Relaxed structures: Pt2PdCu3

Films of Pt2PdCu3 with (110) faces were cut to different thicknesses. Each has the bulk's composition, and bare surfaces. The in-plane lattice was held at the bulk's, and all atoms relaxed.

Pt2PdCu3 (P4/mmm), relaxed in r2SCAN:
{"group": "P4/mmm", "cell": {"a": 2.752, "c": 10.619}, "sites": [["Cu", "1d", 0.5, 0.5, 0.5], ["Cu", "2h", 0.5, 0.5, 0.1657], ["Pd", "1a", 0, 0, 0], ["Pt", "2g", 0, 0, 0.3321]]}

The (110) surface of Pt2PdCu3 (P4/mmm), 3.9 Å film, relaxed in r2SCAN:
12
Lattice="10.6192 0 0 0 3.8922 0 0 0 14.932" pbc="T T F"
Cu 5.31 0 6.323
Pd 0 1.946 6.51
Pt 3.678 1.946 6.541
Pt 6.942 1.946 6.541
Cu 1.847 0 6.603
Cu 8.772 0 6.603
Cu 1.847 1.946 8.329
Cu 8.772 1.946 8.329
Pd 0 0 8.422
Pt 3.678 0 8.391
Pt 6.942 0 8.391
Cu 5.31 1.946 8.609

The (110) surface of Pt2PdCu3 (P4/mmm), 3.9 Å film, relaxed in PBEsol:
12
Lattice="10.5974 0 0 0 3.8639 0 0 0 14.932" pbc="T T F"
Cu 5.299 0 6.369
Pd 0 1.932 6.521
Pt 3.634 1.932 6.55
Pt 6.963 1.932 6.55
Cu 1.822 0 6.585
Cu 8.776 0 6.585
Cu 1.822 1.932 8.347
Cu 8.776 1.932 8.347
Pd 0 0 8.411
Pt 3.634 0 8.382
Pt 6.963 0 8.382
Cu 5.299 1.932 8.563

The (110) surface of Pt2PdCu3 (P4/mmm), 5.8 Å film, relaxed in r2SCAN:
18
Lattice="10.6192 0 0 0 3.8922 0 0 0 16.8639" pbc="T T F"
Pd 0 1.946 6.425
Cu 1.766 0 6.539
Cu 5.31 0 6.523
Cu 8.853 0 6.539
Pt 3.509 1.946 6.566
Pt 7.11 1.946 6.566
Pd 0 0 8.432
Pt 3.518 0 8.432
Pt 7.101 0 8.432
Cu 1.683 1.946 8.432
Cu 5.31 1.946 8.432
Cu 8.936 1.946 8.432
Cu 1.766 0 10.325
Cu 5.31 0 10.341
Cu 8.853 0 10.325
Pt 3.509 1.946 10.298
Pt 7.11 1.946 10.298
Pd 0 1.946 10.439

The (110) surface of Pt2PdCu3 (P4/mmm), 5.8 Å film, relaxed in PBEsol:
18
Lattice="10.5974 0 0 0 3.8639 0 0 0 16.8639" pbc="T T F"
Cu 5.299 0 6.525
Pd 0 1.932 6.462
Cu 1.768 0 6.553
Cu 8.829 0 6.553
Pt 3.509 1.932 6.57
Pt 7.088 1.932 6.57
Pd 0 0 8.432
Pt 3.521 0 8.432
Pt 7.077 0 8.432
Cu 1.696 1.932 8.432
Cu 5.299 1.932 8.432
Cu 8.901 1.932 8.432
Cu 1.768 0 10.31
Cu 5.299 0 10.338
Cu 8.829 0 10.31
Pt 3.509 1.932 10.294
Pt 7.088 1.932 10.294
Pd 0 1.932 10.402

The (110) surface of Pt2PdCu3 (P4/mmm), 7.7 Å film, relaxed in r2SCAN:
24
Lattice="10.6192 0 0 0 3.8922 0 0 0 18.7959" pbc="T T F"
Pd 0 1.946 6.429
Cu 1.782 0 6.524
Cu 8.838 0 6.524
Pt 3.543 1.946 6.547
Pt 7.076 1.946 6.547
Cu 5.31 0 6.554
Pd 0 0 8.409
Pt 3.497 0 8.448
Pt 7.123 0 8.448
Cu 1.714 1.946 8.39
Cu 5.31 1.946 8.444
Cu 8.906 1.946 8.39
Pt 3.497 1.946 10.347
Pt 7.123 1.946 10.347
Cu 1.714 0 10.405
Cu 5.31 0 10.352
Cu 8.906 0 10.405
Pd 0 1.946 10.387
Pt 3.543 0 12.249
Pt 7.076 0 12.249
Cu 5.31 1.946 12.242
Cu 1.782 1.946 12.272
Cu 8.838 1.946 12.272
Pd 0 0 12.367

The (110) surface of Pt2PdCu3 (P4/mmm), 7.7 Å film, relaxed in PBEsol:
24
Lattice="10.5974 0 0 0 3.8639 0 0 0 18.7959" pbc="T T F"
Cu 1.777 0 6.544
Cu 8.82 0 6.544
Pd 0 1.932 6.473
Cu 5.299 0 6.56
Pt 3.536 1.932 6.561
Pt 7.061 1.932 6.561
Pd 0 0 8.42
Pt 3.498 0 8.449
Pt 7.099 0 8.449
Cu 1.72 1.932 8.406
Cu 5.299 1.932 8.448
Cu 8.877 1.932 8.406
Cu 5.299 0 10.348
Pt 3.498 1.932 10.347
Pt 7.099 1.932 10.347
Cu 1.72 0 10.39
Cu 8.877 0 10.39
Pd 0 1.932 10.376
Pt 3.536 0 12.235
Pt 7.061 0 12.235
Cu 5.299 1.932 12.236
Pd 0 0 12.323
Cu 1.777 1.932 12.252
Cu 8.82 1.932 12.252
